Computed properties of K2MgPbI6 (Fm-3m)

K2MgPbI6 was modelled from Cs2CaPbBr6 (Fm-3m) by replacing Cs by K, then replacing Br by I, then replacing Ca by Mg.

Method
Structure relaxed by HSE06 in the program VASP. Relaxed separately: r2SCAN (VASP) and the machine-learned potential PET-OMAD-S.

Computing times, on virtual CPUs of a shared Intel Xeon server
Method | k-points | One run
HSE06 (VASP) | 3×3×3 | 7.4 min on 8 CPUs
r2SCAN (VASP) | 4×4×4 | 3.3 min on 2 CPUs
MS-B86bl (VASP) | 4×4×4 | 5.3 min on 1 CPU
DD-r2SCANH (VASP) | 2×2×2 | 4.1 min on 2 CPUs
PET-OMAD-S | n/a | under 1 s on 1 CPU
One run is the wall time to compute the 10-atom cell from scratch, at fixed geometry with those k-points, plus any analysis of its bands, orbitals and charges, which differs between methods. One run of DD-r2SCANH (VASP) leaves out the run for its permittivity. Semilocal runs correct the energies, forces and stresses of HSE06 (VASP) for a coarse k-mesh, and a single run's time leaves them out.

A machine-learned potential finds that this structure, once disturbed, distorts and gains at least 57 meV per atom. Spin-orbit coupling is left out of the properties listed below, though the crystal holds I and Pb. The formation energy's elemental references include the I2 molecule.

Properties
Band gap (eV): HSE06 gives 2.83, r2SCAN gives 2.47
Formation energy (eV/atom): HSE06 gives −1.205, r2SCAN gives −1.321, PET-OMAD-S gives −1.144
Volume per atom (Å³): HSE06 gives 44.59, r2SCAN gives 44.52, PET-OMAD-S gives 42.91
Harmonic-mean electron mass (m_e): HSE06 gives 0.260, r2SCAN gives 0.276

In HSE06 the gap is indirect; the valence edge is mainly I p. The hybrid DD-r2SCANH in the program VASP disagrees on the band gap, giving 3.65 eV. Local-orbital LDA in the program SIESTA disagrees on the band gap, giving 1.66 eV.

Stability
At 0 K, PET-OMAD-S finds it unstable, with imaginary vibration at the zone centre (down to 43i cm⁻¹).

Structure
The crystal is cubic (Fm-3m). Its primitive cell in extended XYZ format, in Å:
10
Lattice="0 6.0637 6.0637 6.0637 0 6.0637 6.0637 6.0637 0" pbc="T T T"
Mg 0 0 0
I 2.901 6.064 6.064
I 9.226 6.064 6.064
I 6.064 2.901 6.064
I 6.064 9.226 6.064
I 6.064 6.064 2.901
I 6.064 6.064 9.226
K 3.032 3.032 3.032
K 9.096 9.096 9.096
Pb 6.064 6.064 6.064